Relaxed structures: MgYPd4Sn2

Films of MgYPd4Sn2 with (10-10) faces were cut to different thicknesses. Each has the bulk's composition, and bare surfaces. Indices refer to the conventional cell of the ordered crystal (R-3m). On the cubic axes of the simpler crystal in which Mg and Y aren't told apart, (10-10) is of the type {211}. The in-plane lattice was held at the bulk's, and all atoms relaxed.

MgYPd4Sn2 (R-3m), relaxed in PBEsol:
{"group": "R-3m", "cell": {"a": 4.615, "c": 23.038}, "sites": [["Mg", "3b", 0, 0, 0.5], ["Pd", "6c", 0, 0, 0.1278], ["Pd", "6c", 0, 0, 0.3838], ["Sn", "6c", 0, 0, 0.2485], ["Y", "3a", 0, 0, 0]]}

The (10-10) surface of MgYPd4Sn2 (R-3m), 4.0 Å film, relaxed in r2SCAN:
24
Lattice="4.6272 0 0 0 23.4789 0 0 0 15.6642" pbc="T T F"
Mg 2.314 19.023 6.29
Sn 2.314 2.067 6.421
Y 2.314 7.626 6.452
Pd 2.314 16.362 6.484
Sn 2.314 13.538 6.718
Pd 2.314 4.864 6.758
Pd 2.314 22.856 6.779
Pd 2.314 10.82 7.348
Pd 0 1.057 7.719
Sn 0 21.687 7.731
Mg 0 3.913 7.832
Pd 0 12.529 7.798
Y 0 15.653 7.832
Pd 0 6.769 7.946
Sn 0 9.618 7.933
Pd 0 18.776 7.866
Pd 2.314 20.485 8.316
Pd 2.314 2.962 8.906
Pd 2.314 8.45 8.885
Sn 2.314 17.767 8.946
Y 2.314 0.2 9.213
Sn 2.314 5.759 9.243
Pd 2.314 14.943 9.181
Mg 2.314 12.282 9.374

The (10-10) surface of MgYPd4Sn2 (R-3m), 4.0 Å film, relaxed in PBEsol:
24
Lattice="4.6147 0 0 0 23.038 0 0 0 15.6642" pbc="T T F"
Mg 2.307 18.756 6.278
Sn 2.307 2.015 6.418
Y 2.307 7.528 6.472
Pd 2.307 16.103 6.518
Sn 2.307 13.301 6.694
Pd 2.307 4.787 6.766
Pd 2.307 22.379 6.755
Pd 2.307 10.617 7.271
Pd 0 0.993 7.705
Sn 0 21.228 7.659
Mg 0 3.84 7.832
Pd 0 12.318 7.828
Y 0 15.359 7.832
Pd 0 18.399 7.836
Pd 0 6.687 7.959
Sn 0 9.489 8.005
Pd 2.307 20.101 8.393
Pd 2.307 2.893 8.899
Pd 2.307 8.338 8.91
Sn 2.307 17.416 8.97
Pd 2.307 14.615 9.146
Y 2.307 0.151 9.193
Sn 2.307 5.664 9.246
Mg 2.307 11.961 9.387

The (10-10) surface of MgYPd4Sn2 (R-3m), 5.3 Å film, relaxed in r2SCAN:
32
Lattice="4.6272 0 0 0 23.4789 0 0 0 16.9964" pbc="T T F"
Y 2.314 7.595 6.616
Sn 2.314 13.601 6.601
Pd 2.314 16.987 6.631
Mg 2.314 19.666 6.733
Pd 2.314 10.819 6.804
Sn 2.314 2.018 7.034
Pd 2.314 22.656 7.091
Pd 2.314 4.838 7.216
Pd 0 12.496 7.326
Y 0 15.637 7.331
Sn 0 9.63 7.366
Pd 0 0.82 7.7
Pd 0 18.616 7.721
Sn 0 21.46 7.727
Mg 0 3.744 7.775
Pd 0 6.568 7.868
Pd 2.314 9.084 9.129
Mg 2.314 11.909 9.222
Pd 2.314 14.833 9.296
Sn 2.314 17.672 9.269
Pd 2.314 20.515 9.275
Sn 2.314 6.023 9.631
Y 2.314 0.016 9.666
Pd 2.314 3.157 9.671
Pd 0 10.815 9.78
Pd 0 16.475 9.906
Sn 0 13.635 9.962
Pd 0 4.834 10.192
Mg 0 19.465 10.263
Sn 0 2.052 10.395
Y 0 8.058 10.381
Pd 0 22.144 10.366

The (10-10) surface of MgYPd4Sn2 (R-3m), 5.3 Å film, relaxed in PBEsol:
32
Lattice="4.6147 0 0 0 23.038 0 0 0 16.9964" pbc="T T F"
Y 2.307 7.496 6.54
Sn 2.307 13.365 6.703
Pd 2.307 16.515 6.709
Mg 2.307 19.207 6.694
Sn 2.307 1.993 6.919
Pd 2.307 10.6 6.89
Pd 2.307 22.207 6.991
Pd 2.307 4.796 7.131
Sn 0 9.422 7.441
Pd 0 12.244 7.438
Y 0 15.313 7.464
Pd 0 0.804 7.594
Mg 0 3.705 7.67
Sn 0 21.043 7.68
Pd 0 6.53 7.843
Pd 0 18.238 7.783
Pd 2.307 8.829 9.153
Pd 2.307 20.158 9.213
Mg 2.307 11.654 9.326
Sn 2.307 17.354 9.316
Pd 2.307 14.555 9.402
Y 2.307 0.046 9.533
Pd 2.307 3.114 9.558
Sn 2.307 5.937 9.556
Pd 0 10.562 9.866
Pd 0 16.19 10.005
Pd 0 4.759 10.107
Sn 0 13.366 10.077
Sn 0 1.994 10.294
Mg 0 19.189 10.302
Pd 0 21.881 10.288
Y 0 7.862 10.457

The (10-10) surface of MgYPd4Sn2 (R-3m), 6.7 Å film, relaxed in r2SCAN:
40
Lattice="4.6272 0 0 0 23.4789 0 0 0 18.3285" pbc="T T F"
Pd 2.314 16.361 6.236
Sn 2.314 13.464 6.417
Mg 2.314 19.226 6.431
Pd 2.314 22.611 6.645
Sn 2.314 2.114 6.678
Y 2.314 7.605 6.703
Pd 2.314 10.723 6.819
Pd 0 0.794 7.31
Pd 2.314 4.792 7.325
Y 0 15.511 7.476
Sn 0 21.471 7.569
Pd 0 12.603 7.812
Sn 0 9.718 7.865
Pd 0 18.683 7.867
Mg 0 3.636 7.956
Pd 0 6.622 8.068
Sn 2.314 17.4 8.726
Pd 2.314 20.524 8.726
Pd 2.314 14.432 9.076
Y 2.314 0 9.164
Mg 2.314 11.739 9.164
Pd 2.314 9.047 9.253
Pd 2.314 2.955 9.602
Sn 2.314 6.079 9.603
Pd 0 16.857 10.261
Mg 0 19.843 10.372
Pd 0 4.796 10.461
Pd 0 10.876 10.517
Sn 0 13.761 10.464
Sn 0 2.008 10.76
Y 0 7.968 10.852
Pd 2.314 18.687 11.004
Pd 0 22.685 11.018
Pd 2.314 12.756 11.51
Y 2.314 15.874 11.625
Pd 2.314 0.867 11.684
Sn 2.314 21.365 11.65
Mg 2.314 4.253 11.898
Sn 2.314 10.015 11.912
Pd 2.314 7.118 12.092

The (10-10) surface of MgYPd4Sn2 (R-3m), 6.7 Å film, relaxed in PBEsol:
40
Lattice="4.6147 0 0 0 23.038 0 0 0 18.3285" pbc="T T F"
Pd 2.307 16.112 6.347
Sn 2.307 13.256 6.453
Mg 2.307 18.914 6.462
Y 2.307 7.516 6.614
Sn 2.307 2.053 6.659
Pd 2.307 22.17 6.687
Pd 2.307 10.538 6.814
Pd 2.307 4.744 7.158
Pd 0 0.836 7.465
Y 0 15.255 7.531
Sn 0 21.104 7.708
Pd 0 12.372 7.832
Mg 0 3.674 7.894
Sn 0 9.541 7.852
Pd 0 18.298 7.888
Pd 0 6.572 8
Sn 2.307 17.121 8.843
Pd 2.307 20.086 8.816
Pd 2.307 14.229 9.121
Y 2.307 0 9.164
Pd 2.307 8.809 9.208
Mg 2.307 11.519 9.164
Pd 2.307 2.952 9.512
Sn 2.307 5.917 9.486
Pd 0 16.466 10.328
Pd 0 4.74 10.44
Mg 0 19.364 10.434
Pd 0 10.666 10.496
Sn 0 13.497 10.477
Sn 0 1.934 10.621
Y 0 7.783 10.797
Pd 0 22.202 10.863
Pd 2.307 18.294 11.17
Pd 2.307 12.5 11.515
Pd 2.307 0.868 11.641
Y 2.307 15.522 11.715
Sn 2.307 20.985 11.67
Mg 2.307 4.124 11.866
Sn 2.307 9.782 11.876
Pd 2.307 6.926 11.982
